Relaxed structures: Ag4Cu3

One point defect at a time was put into Ag4Cu3: Cu vacancy (site 1 of 3); Cu interstitial; Ag interstitial. The perfect cell has 28 atoms. Its lattice was held, and the atoms relaxed.

Ag4Cu3 (R3m), relaxed in r2SCAN:
{"group": "R3m", "cell": {"a": 2.793, "c": 46.466}, "sites": [["Ag", "3a", 0, 0, 0.2874], ["Ag", "3a", 0, 0, 0.5679], ["Ag", "3a", 0, 0, 0.7138], ["Ag", "3a", 0, 0, 0.8483], ["Cu", "3a", 0, 0, 0.0005], ["Cu", "3a", 0, 0, 0.1348], ["Cu", "3a", 0, 0, 0.4275]]}

Ag4Cu3 (R3m), relaxed in PBEsol:
{"group": "R3m", "cell": {"a": 2.768, "c": 46.053}, "sites": [["Ag", "3a", 0, 0, 0.1513], ["Ag", "3a", 0, 0, 0.2863], ["Ag", "3a", 0, 0, 0.4321], ["Ag", "3a", 0, 0, 0.7129], ["Cu", "3a", 0, 0, 0.5726], ["Cu", "3a", 0, 0, 0.8649], ["Cu", "3a", 0, 0, 0.9997]]}

A neutral Cu vacancy (site 1 of 3) in Ag4Cu3 (R3m), 28-atom cell, relaxed in r2SCAN:
{"group": "R3m", "cell": {"a": 5.587, "c": 46.466}, "sites": [["Ag", "3a", 0, 0, 0.1516], ["Ag", "3a", 0, 0, 0.2865], ["Ag", "3a", 0, 0, 0.4322], ["Ag", "3a", 0, 0, 0.712], ["Ag", "9b", 0, 0.5, 0.1516], ["Ag", "9b", 0.0017, 0.5008, 0.7117], ["Ag", "9b", 0.1667, 0.3335, 0.7649], ["Ag", "9b", 0.1674, 0.3348, 0.6203], ["Cu", "3a", 0, 0, 0.5726], ["Cu", "3a", 0, 0, 0.8653], ["Cu", "9b", 0.0004, 0.5002, 0.9994], ["Cu", "9b", 0.0014, 0.5007, 0.8655], ["Cu", "9b", 0.0025, 0.5013, 0.5729]]}

A neutral Cu vacancy (site 1 of 3) in Ag4Cu3 (R3m), 28-atom cell, relaxed in PBEsol:
{"group": "R3m", "cell": {"a": 5.536, "c": 46.053}, "sites": [["Ag", "3a", 0, 0, 0.2876], ["Ag", "3a", 0, 0, 0.5679], ["Ag", "3a", 0, 0, 0.7134], ["Ag", "3a", 0, 0, 0.8488], ["Ag", "9b", 0.0002, 0.5001, 0.5684], ["Ag", "9b", 0.0015, 0.5007, 0.7129], ["Ag", "9b", 0.1667, 0.3334, 0.1821], ["Ag", "9b", 0.1675, 0.335, 0.6213], ["Cu", "3a", 0, 0, 0.135], ["Cu", "3a", 0, 0, 0.4272], ["Cu", "9b", 0.1668, 0.3336, 0.3337], ["Cu", "9b", 0.1671, 0.3342, 0.4682], ["Cu", "9b", 0.1677, 0.3355, 0.7603]]}

A neutral Cu interstitial in Ag4Cu3 (R3m), 28-atom cell, relaxed in r2SCAN:
29
Lattice="2.7934 4.8383 0 2.7934 -4.8383 0 0 -3.2255 -15.4888" pbc="T T T"
Ag 2.646 -4.691 -13.637
Ag 1.24 -2.268 -13.595
Ag 2.635 0.146 -13.457
Ag 4.029 -2.281 -13.424
Ag 2.843 -6.259 -11.182
Ag 1.426 -3.815 -11.2
Ag 2.819 -1.421 -11.092
Ag 4.223 -3.842 -11.021
Cu 2.814 -3.05 -8.971
Ag 4.41 -0.509 -8.901
Ag 1.613 -0.649 -8.674
Ag 2.913 1.842 -8.579
Cu 3.777 -2.093 -7.074
Cu 3.158 0.044 -6.581
Ag 3.006 -4.466 -6.498
Cu 1.507 -1.991 -6.305
Cu 2.322 1.866 -5.506
Cu 3.194 -2.158 -4.517
Cu 4.243 1.016 -4.461
Cu 2.012 -0.147 -4.399
Cu 5.443 -1.045 -4.336
Ag 2.467 1.769 -2.561
Ag 3.842 -0.653 -2.328
Ag 2.503 -3.11 -2.163
Ag 1.08 -0.691 -2.052
Cu 4.096 -2.267 -0.216
Cu 2.636 0.259 -0.186
Cu 5.226 0.11 -0.082
Cu 3.868 2.454 -0.104

A neutral Cu interstitial in Ag4Cu3 (R3m), 28-atom cell, relaxed in PBEsol:
29
Lattice="2.768 4.7943 0 2.768 -4.7943 0 0 -3.1962 -15.3511" pbc="T T T"
Ag 2.628 -4.643 -13.483
Ag 1.236 -2.242 -13.452
Ag 3.998 -2.255 -13.304
Ag 2.616 0.149 -13.333
Ag 2.801 -6.197 -11.081
Ag 1.396 -3.773 -11.095
Ag 2.779 -1.403 -10.998
Ag 4.164 -3.801 -10.936
Cu 2.783 -3.003 -8.868
Ag 4.349 -0.495 -8.832
Ag 1.573 -0.625 -8.624
Ag 2.871 1.836 -8.559
Cu 3.798 -2.055 -6.99
Cu 3.112 0.068 -6.567
Ag 2.983 -4.428 -6.446
Cu 1.497 -2.004 -6.311
Cu 2.312 1.837 -5.421
Cu 3.158 -2.157 -4.475
Cu 1.999 -0.164 -4.363
Cu 4.212 0.989 -4.416
Cu 5.396 -1.039 -4.29
Ag 2.45 1.743 -2.527
Ag 3.812 -0.657 -2.297
Ag 2.483 -3.091 -2.144
Ag 1.076 -0.693 -2.039
Cu 4.047 -2.251 -0.201
Cu 2.61 0.243 -0.172
Cu 5.204 0.114 -0.074
Cu 3.853 2.442 -0.094

A neutral Ag interstitial in Ag4Cu3 (R3m), 28-atom cell, relaxed in r2SCAN:
29
Lattice="2.7934 4.8383 0 2.7934 -4.8383 0 0 -3.2255 -15.4888" pbc="T T T"
Ag 3.034 0.072 -13.651
Ag 3.034 -4.759 -13.611
Ag 1.639 -2.334 -13.476
Ag 4.429 -2.334 -13.476
Ag 3.034 -6.509 -11.154
Ag 1.65 -4.113 -11.223
Ag 4.418 -4.113 -11.223
Ag 3.034 -1.68 -11.102
Ag 3.034 1.377 -8.943
Ag 1.611 -0.984 -8.763
Ag 4.458 -0.984 -8.763
Ag 3.034 -3.418 -8.692
Cu 1.38 -2.682 -6.779
Cu 4.688 -2.682 -6.779
Cu 3.034 -5.194 -6.353
Ag 3.034 -0.449 -6.43
Cu 3.034 -2.985 -5.313
Cu 1.388 -1.659 -4.454
Cu 4.681 -1.659 -4.454
Cu 1.876 0.635 -4.377
Cu 4.192 0.635 -4.377
Ag 3.034 -3.003 -2.557
Ag 3.034 1.846 -2.326
Ag 1.643 -0.592 -2.101
Ag 4.426 -0.592 -2.101
Cu 1.7 -2.4 -0.209
Cu 1.575 2.439 -0.209
Cu 0.241 0.277 -0.116
Cu 3.034 0.268 -0.095

A neutral Ag interstitial in Ag4Cu3 (R3m), 28-atom cell, relaxed in PBEsol:
29
Lattice="2.768 4.7943 0 2.768 -4.7943 0 0 -3.1962 -15.3511" pbc="T T T"
Ag 3.007 -4.724 -13.472
Ag 3.007 0.064 -13.502
Ag 1.624 -2.32 -13.351
Ag 4.389 -2.32 -13.351
Ag 3.007 -6.447 -11.054
Ag 1.636 -4.073 -11.12
Ag 4.378 -4.073 -11.12
Ag 3.007 -1.66 -11.008
Ag 3.007 1.369 -8.874
Ag 1.598 -0.971 -8.692
Ag 4.416 -0.971 -8.692
Ag 3.007 -3.382 -8.644
Cu 1.374 -2.671 -6.733
Cu 4.64 -2.671 -6.733
Ag 3.007 -0.445 -6.379
Cu 3.007 -5.136 -6.323
Cu 3.007 -2.948 -5.263
Cu 1.376 -1.638 -4.413
Cu 4.638 -1.638 -4.413
Cu 1.859 0.635 -4.335
Cu 4.155 0.635 -4.335
Ag 3.007 -2.975 -2.524
Ag 3.007 1.83 -2.298
Ag 1.628 -0.585 -2.085
Ag 4.386 -0.585 -2.085
Cu 1.678 -2.368 -0.196
Cu 1.567 2.426 -0.196
Cu 3.007 0.245 -0.087
Cu 0.239 0.254 -0.107
